Co2PtAl2 (I4/mmm)

This crystal was modelled from Co2CuAl2 (I4/mmm; itself made from Al by substitution) by replacing Cu by Pt.

How was it computed?
VASP relaxed the cell in PBE, with PBE PAW potentials (Al, Co, Pt), a 500 eV cutoff, Gaussian smearing of 0.1 eV. That geometry also served for LAK (VASP) and LDA (Quantum ESPRESSO). A copy was also relaxed with the machine-learned potential SevenNet-l3i5.

Computing times, on virtual CPUs of a shared server
Method | k-points | One run
PBE (VASP) | 14×14×14 | not given
LDA (Quantum ESPRESSO) | 14×14×14 | 3.3 min on 6 CPUs
LAK (VASP) | 14×14×14 | not given
SevenNet-l3i5 | n/a | under 1 s on 1 CPU
One run is the wall time to compute the 5-atom cell from scratch, at fixed geometry with those k-points, plus any analysis of its bands, orbitals and charges, which differs between methods.

The density of states is a broadened average over interpolated bands, and can be 20% or more from the value at the Fermi level itself. Bulk Co2PtAl2 was computed with parallel spins. At its relaxed geometry under PBE, the lower of two antiparallel starts ends within 15 meV per magnetic atom, so the true order is left open.

What does the calculation predict?
Property | Method and value
Formation energy (eV/atom) | PBE gives −0.547, SevenNet-l3i5 gives −0.643
Spin moment per atom (μB) | PBE gives 0.49, LAK gives 0.61, LDA gives 0.49
Volume per atom (Å³) | PBE gives 12.83, SevenNet-l3i5 gives 12.43
Bulk modulus (GPa) | SevenNet-l3i5 gives 190
Density of states at E_F (states/eV per atom) | PBE gives 0.83, LAK gives 0.41, LDA gives 0.97

It has no band gap in PBE, and the states at the Fermi level are mainly Co d. The force field EAM has no result, as it relaxes the parent to another structure.

What is known of its stability?
At 0 K, SevenNet-l3i5 finds no imaginary vibration in a supercell of 80 atoms.

Where are the atoms?
Tetragonal, I4/mmm (No. 139), with a = 2.987 Å, c = 14.384 Å
Al 4e (0, 0, 0.3873)
Co 4e (0, 0, 0.2022)
Pt 2a (0, 0, 0)